Computed properties of Ti2MnIr (P4/mmm)

This crystal was modelled from Ti2MnCo (P4/mmm; itself made from TiFe by substitution) by replacing Co by Ir.

We optimised the atoms and lattice with plane-wave PBEsol in Quantum ESPRESSO, keeping the symmetry. For comparison we relaxed it with the machine-learned potential PET-OMat-S and RPBE (VASP).

Computing times, on virtual CPUs of a shared server
Method | k-points | One run
PBEsol (Quantum ESPRESSO) | 13×13×7 | 2.2 min on 2 CPUs
RPBE (VASP) | 13×13×7 | not given
r2SCAN (GPAW) | 13×13×7 | not given
PET-OMat-S | n/a | under 1 s on 1 CPU
One run is the wall time to compute the 4-atom cell from scratch, at fixed geometry with those k-points, plus any analysis of its bands, orbitals and charges, which differs between methods.

The density of states is a broadened average over interpolated bands, and can be 20% or more from the value at the Fermi level itself. The orbitals' densities at the program's own Fermi level add up to more than the PBEsol density of states. Two such values in three are over 10% too low, and some by half. The properties listed below are for a state with no moment on Mn. The formation energy's elemental references include antiferromagnetic fcc Mn. The Fermi velocity is from interpolated bands, which at times puts it 10 to 20% too low.

Tetragonal, P4/mmm (No. 123), with a = 2.994 Å, c = 6.047 Å
Ti 2g (0, 0, 0.234)
Mn 1c (1/2, 1/2, 0)
Ir 1d (1/2, 1/2, 1/2)

At 0 K, PET-OMat-S finds no imaginary vibration in a supercell of 16 atoms.

Property | PBEsol | PET-OMat-S | RPBE
Formation energy (eV/atom) | −0.704 | −0.706 | n/a
Volume per atom (Å³) | 13.55 | 14.05 | 14.32
Bulk modulus (GPa) | n/a | 204 | n/a
Density of states at E_F (states/eV per atom) | 0.21 | n/a | 0.21
Mean Fermi velocity (10⁵ m/s) | 3.8 | n/a | 3.4

It has no band gap in PBEsol, and the states at the Fermi level are mainly Ti d and Mn d.